Fe4MnGa5 (P4/mmm)

Fe4MnGa5 was derived from Fe4CoAl5 (P4/mmm) by replacing Al by Ga, then replacing Co by Mn.

How was it computed?
PBEsol: plane-wave DFT (GPAW), gave the structure
MACE-MPA-0: machine-learned potential, relaxed for itself
r2SCAN: meta-GGA DFT (VASP), at the PBEsol geometry

Computing times, on virtual CPUs of a shared Intel Xeon server
Method | k-points | One run
PBEsol (GPAW) | 12×12×3 | 15 min on 8 CPUs
r2SCAN (VASP) | 12×12×3 | not given
v2-sregTM (VASP) | 12×12×3 | not given
MACE-MPA-0 | n/a | under 1 s on 1 CPU
PBEsol+DMFT (w2dynamics) | 12×12×2 | not given
One run is the wall time to compute the 10-atom cell from scratch, at fixed geometry with those k-points, plus any analysis of its bands, orbitals and charges, which differs between methods. DMFT's k-points and times are for primitive cells, which can have fewer atoms, and one run covers its bands and all the iterations of its loop.

The formation energy's elemental references include antiferromagnetic fcc Mn. The density of states is a broadened average over interpolated bands, and can be 20% or more from the value at the Fermi level itself. The spins were started parallel, and another order may lie lower.

Where are the atoms?
The crystal is tetragonal (P4/mmm). Its primitive cell in extended XYZ format, in Å:
10
Lattice="-2.874 0 0 0 -2.874 0 0 0 14.5146" pbc="T T T"
Ga -1.437 -1.437 7.257
Ga -1.437 -1.437 1.563
Ga -1.437 -1.437 12.951
Ga -1.437 -1.437 4.384
Ga -1.437 -1.437 10.131
Fe 0 0 2.949
Fe 0 0 11.565
Fe 0 0 5.825
Fe 0 0 8.689
Mn 0 0 0

What is known of its stability?
At 0 K, MACE-MPA-0 finds almost no stiffness against one strain.

What does the calculation predict?
Property | PBEsol | MACE-MPA-0 | r2SCAN
Formation energy (eV/atom) | −0.114 | −0.079 | n/a
Spin moment per atom (μB) | 0.46 | n/a | 1.13
Volume per atom (Å³) | 11.99 | 12.77 | n/a
Density of states at E_F (states/eV per atom) | 0.99 | n/a | 0.85

It has no band gap in PBEsol, and the states at the Fermi level are mainly Fe d. Dynamical mean-field theory (PBEsol+DMFT in w2dynamics; U = 6.6 eV and J = 0.82 eV on Fe d; U = 6 eV and J = 0.76 eV on Mn d) describes the paramagnet at 600 K. Such results depend on U and J. The paramagnet is a metal whose carriers scatter off the localised d electrons of Mn, so no mass enhancement is given. It has unscreened d moments of up to 2.3 μB.